Relaxed structures: CoNiSi4

One point defect at a time was put into CoNiSi4: Si-on-Co antisite; Ni vacancy; Co-on-Ni antisite. The perfect cell has 24 atoms. Its lattice was held, and the atoms relaxed.

A neutral Si-on-Co antisite in CoNiSi4 (R-3m), 24-atom cell, relaxed in LDA (CP2K):
{"group": "R-3m", "cell": {"a": 7.473, "c": 18.353}, "sites": [["Co", "9d", 0, 0.5, 0.5], ["Ni", "3a", 0, 0, 0], ["Ni", "9e", 0, 0.5, 0], ["Si", "3b", 0, 0, 0.5], ["Si", "6c", 0, 0, 0.1249], ["Si", "6c", 0, 0, 0.3705], ["Si", "18h", 0.0042, 0.5021, 0.6236], ["Si", "18h", 0.0152, 0.5076, 0.8755]]}

A neutral Ni vacancy in CoNiSi4 (R-3m), 24-atom cell, relaxed in r2SCAN (VASP):
{"group": "R-3m", "cell": {"a": 7.534, "c": 18.501}, "sites": [["Co", "3b", 0, 0, 0.5], ["Co", "9d", 0, 0.5, 0.5], ["Ni", "9e", 0, 0.5, 0], ["Si", "6c", 0, 0, 0.1268], ["Si", "6c", 0, 0, 0.3771], ["Si", "18h", 0.0006, 0.5003, 0.1264], ["Si", "18h", 0.0104, 0.5052, 0.6244]]}

A neutral Ni vacancy in CoNiSi4 (R-3m), 24-atom cell, relaxed in LDA (CP2K):
{"group": "R-3m", "cell": {"a": 7.473, "c": 18.353}, "sites": [["Co", "3b", 0, 0, 0.5], ["Co", "9d", 0, 0.5, 0.5], ["Ni", "9e", 0, 0.5, 0], ["Si", "6c", 0, 0, 0.1264], ["Si", "6c", 0, 0, 0.3768], ["Si", "18h", 0.0006, 0.5003, 0.1263], ["Si", "18h", 0.0113, 0.5057, 0.6245]]}

A neutral Co-on-Ni antisite in CoNiSi4 (R-3m), 24-atom cell, relaxed in r2SCAN (VASP):
{"group": "R-3m", "cell": {"a": 7.534, "c": 18.501}, "sites": [["Co", "3a", 0, 0, 0], ["Co", "3b", 0, 0, 0.5], ["Co", "9d", 0, 0.5, 0.5], ["Ni", "9e", 0, 0.5, 0], ["Si", "6c", 0, 0, 0.1253], ["Si", "6c", 0, 0, 0.3765], ["Si", "18h", 0.001, 0.5005, 0.8734], ["Si", "18h", 0.0038, 0.5019, 0.6236]]}

A neutral Co-on-Ni antisite in CoNiSi4 (R-3m), 24-atom cell, relaxed in LDA (CP2K):
{"group": "R-3m", "cell": {"a": 7.473, "c": 18.353}, "sites": [["Co", "3a", 0, 0, 0], ["Co", "3b", 0, 0, 0.5], ["Co", "9d", 0, 0.5, 0.5], ["Ni", "9e", 0, 0.5, 0], ["Si", "6c", 0, 0, 0.1253], ["Si", "6c", 0, 0, 0.3764], ["Si", "18h", 0.001, 0.5005, 0.8735], ["Si", "18h", 0.0036, 0.5018, 0.6236]]}
